Relaxed structures: CoPtCu5

Biaxial strain was applied to CoPtCu5 in the (001) plane. Positive strain is tensile. Indices refer to the conventional cell of the ordered crystal (Cm). The atoms and the rest of the lattice relaxed, so that the only stress is the imposed one.

CoPtCu5 (Cm), -1% biaxial strain in the (001) plane, spin-polarized, relaxed in PBEsol:
{"group": "Cm", "cell": {"a": 10.838, "b": 2.585, "c": 6.263, "beta": 110.6}, "sites": [["Co", "2a", 0.428, 0, 0.2859], ["Cu", "2a", 0.1429, 0, 0.4176], ["Cu", "2a", 0.2182, 0.5, 0.1465], ["Cu", "2a", 0.2908, 0, 0.8636], ["Cu", "2a", 0.3505, 0.5, 0.5654], ["Cu", "2a", 0.4991, 0.5, 0.009], ["Pt", "2a", 0.0704, 0.5, 0.7119]]}

CoPtCu5 (Cm), +1% biaxial strain in the (001) plane, spin-polarized, relaxed in PBEsol:
{"group": "Cm", "cell": {"a": 11.057, "b": 2.637, "c": 6.194, "beta": 111.69}, "sites": [["Co", "2a", 0.4281, 0, 0.2844], ["Cu", "2a", 0.1438, 0, 0.4196], ["Cu", "2a", 0.2186, 0.5, 0.1484], ["Cu", "2a", 0.2891, 0, 0.862], ["Cu", "2a", 0.3523, 0.5, 0.5674], ["Cu", "2a", 0.4978, 0.5, 0.0065], ["Pt", "2a", 0.0704, 0.5, 0.7118]]}

CoPtCu5 (Cm), +2% biaxial strain in the (001) plane, spin-polarized, relaxed in PBEsol:
{"group": "Cm", "cell": {"a": 11.166, "b": 2.663, "c": 6.162, "beta": 112.09}, "sites": [["Co", "2a", 0.428, 0, 0.2838], ["Cu", "2a", 0.1442, 0, 0.4203], ["Cu", "2a", 0.2189, 0.5, 0.1492], ["Cu", "2a", 0.2883, 0, 0.8611], ["Cu", "2a", 0.3531, 0.5, 0.5684], ["Cu", "2a", 0.4972, 0.5, 0.0056], ["Pt", "2a", 0.0704, 0.5, 0.7117]]}

CoPtCu5 (Cm), +2% biaxial strain in the (001) plane, other dimensions held, spin-polarized, relaxed in PBEsol:
{"group": "Cm", "cell": {"a": 11.166, "b": 2.663, "c": 6.244, "beta": 111.59}, "sites": [["Co", "2a", 0.4284, 0, 0.2846], ["Cu", "2a", 0.1439, 0, 0.4201], ["Cu", "2a", 0.2186, 0.5, 0.1486], ["Cu", "2a", 0.2885, 0, 0.862], ["Cu", "2a", 0.3528, 0.5, 0.5674], ["Cu", "2a", 0.4975, 0.5, 0.0058], ["Pt", "2a", 0.0703, 0.5, 0.7114]]}
